Tetragonal Sc2VZnN from first principles

Sc2VZnN was derived from Sc2TiZnN (P4/mmm) by replacing Ti by V.

Method
We optimised the atoms and lattice with plane-wave r2SCAN, keeping the symmetry. We then ran the hybrid HSE06 on the result.

Computing times, on virtual CPUs of a shared AMD EPYC server
Method | k-points | One run
r2SCAN | 8×8×9 | 65 s on 1 CPU
r2SCAN (second run) | 8×8×9 | 38 s on 1 CPU
HSE06 | 7×7×7 | 65 s on 4 CPUs
PBEsol+DMFT (w2dynamics) | 14×12×12 | not given
One run is the wall time to compute the 5-atom cell from scratch, at fixed geometry with those k-points, plus any analysis of its bands, orbitals and charges, which differs between methods. DMFT's k-points and times are for primitive cells, which can have fewer atoms, and one run covers its bands and all the iterations of its loop.

r2SCAN tends to overstate a metal's moments. The plasma energy is the unscreened one, from the bands' slopes on the Fermi surface, which was sampled on a fine grid of its own, and not on the k-mesh. It is not the plasmon's energy, which is shifted by transitions between bands. Among metals that have been measured, Drude fits to optical data mostly come within 10% of such values for simple and noble metals. They are up to about 40% lower for transition metals and their compounds, and lower still for strongly correlated ones. The mean over directions is a root mean square. HSE06 tends to make a metal's bands too wide and its moments too large, so a GGA is often nearer to measurement. Bulk Sc2VZnN was computed with parallel spins. At its relaxed geometry under PBEsol, the lower of two antiparallel starts ends within 15 meV per magnetic atom, so the true order is left open. That test may not hold for r2SCAN, which finds much larger moments.

Properties
Formation energy (eV/atom): r2SCAN gives −0.968
Spin moment per atom (μB): r2SCAN gives 0.34, HSE06 gives 0.41
Volume per atom (Å³): r2SCAN gives 15.37
Drude plasma energy (mean over directions), in eV: r2SCAN gives 2.46

It has no band gap in r2SCAN, and the states at the Fermi level are mainly Sc d and V d. It has none in HSE06 either. Dynamical mean-field theory (PBEsol+DMFT in w2dynamics; U = 5.8 eV and J = 0.64 eV on V d; a static U of 6 eV on N p) describes the paramagnet at 600 K. Such results depend on U and J, and some true Mott insulators stay metals. The paramagnet is a bad metal, in which d electrons of V scatter too strongly to form quasiparticles, so it has no mass enhancement. It has unscreened d moments of up to 1.4 μB.

Stability
At 0 K, PBEsol in a DFT program finds no imaginary vibration at the zone centre, though the machine-learned potential PET-OMat-S finds it unstable, with imaginary vibration in a supercell of 40 atoms (down to 47i cm⁻¹).

Structure
The crystal is tetragonal, P4/mmm (No. 123), with a = 4.435 Å, c = 3.908 Å. Its sites are N 1b (0, 0, 1/2); Sc 2e (0, 1/2, 1/2); V 1a (0, 0, 0); Zn 1c (1/2, 1/2, 0).